Orthorhombic TiNbWRu from first principles

The starting structure is that of NbRu (Pm-3m), with 1/2 of the Nb replaced by Ti and 1/2 of the Ru replaced by W in one ordered arrangement.

Method
r2SCAN: meta-GGA DFT (our DFT code), gave the structure
PBEsol: plane-wave DFT (our DFT code), relaxed for itself

Computing times, on virtual CPUs of a shared AMD EPYC server
Method | k-points | One run
r2SCAN (our DFT code) | 13×9×9 | 41 s on 1 CPU
PBEsol (our DFT code) | 13×9×9 | 30 s on 1 CPU
TM (VASP) | 13×9×9 | not given
r2SCAN+SOC (our DFT code) | 13×9×9 | 47 s on 2 CPUs
HSE06 (our DFT code) | 11×7×7 | 28 s on 4 CPUs
PBEsol+DMFT (w2dynamics) | 16×10×10 | not given
One run is the wall time to compute the 4-atom cell from scratch, at fixed geometry with those k-points, plus any analysis of its bands, orbitals and charges, which differs between methods. DMFT's k-points and times are for primitive cells, which can have fewer atoms, and one run covers its bands and all the iterations of its loop.

The plasma energy is the unscreened one, from the bands' slopes on the Fermi surface, which was sampled on a fine grid of its own, and not on the k-mesh. It is not the plasmon's energy, which is shifted by transitions between bands. Among metals that have been measured, Drude fits to optical data mostly come within 10% of such values for simple and noble metals. They are up to about 40% lower for transition metals and their compounds, and lower still for strongly correlated ones. The mean over directions is a root mean square. Spin-orbit coupling can matter with W: in tests on metals with 5d elements, it lowered the plasma energy by 5% typically and 17% at most. The resistivity is only the part that phonons cause in a perfect, ordered crystal, by the Boltzmann equation with harmonic phonons and no thermal expansion. In tests, half of 74 compounds measured 1.1 to 2 times r2SCAN's value, or 1.2 to 2.1 times PBEsol's, in part from their defects. A quarter measured more, carbides often several times as much, and a few about a third less than was computed. Spin-orbit coupling is left out, and can matter with W: in tests with Ta, W, Re, Ir and Pt, leaving it out put the resistivity 4 to 36% low. The mean over directions is the inverse of the mean conductivity, and is near a polycrystal's value.

Structure
data_TiNbWRu
_symmetry_space_group_name_H-M 'Pmmm'
_symmetry_Int_Tables_number 47
_cell_length_a 3.144
_cell_length_b 4.433
_cell_length_c 4.508
_cell_angle_alpha 90
_cell_angle_beta 90
_cell_angle_gamma 90
loop_
_atom_site_label
_atom_site_fract_x
_atom_site_fract_y
_atom_site_fract_z
Ti1 0 0.5 0.5
Nb1 0 0 0
Ru1 0.5 0 0.5
W1 0.5 0.5 0

Stability
At 0 K, r2SCAN finds no imaginary vibration in a supercell of 144 atoms.

Properties
Property | r2SCAN | PBEsol
Formation energy (eV/atom) | −0.315 | −0.285
Volume per atom (Å³) | 15.71 | 15.39
Resistivity from phonons at 300 K (mean over directions), in μΩ cm | 9.7 | 8.9
Drude plasma energy (mean over directions), in eV | 5.81 | 5.84

It has no band gap in r2SCAN. It has none in HSE06 either. Dynamical mean-field theory (PBEsol+DMFT in w2dynamics; U = 3 eV and J = 0.48 eV on Nb d; U = 4.7 eV and J = 0.62 eV on Ru d; U = 3.7 eV and J = 0.57 eV on Ti d) describes the paramagnet at 600 K. Such results depend on U and J. The paramagnet is a Fermi liquid. It has a mass enhancement of 1.1 and no large unscreened d moment.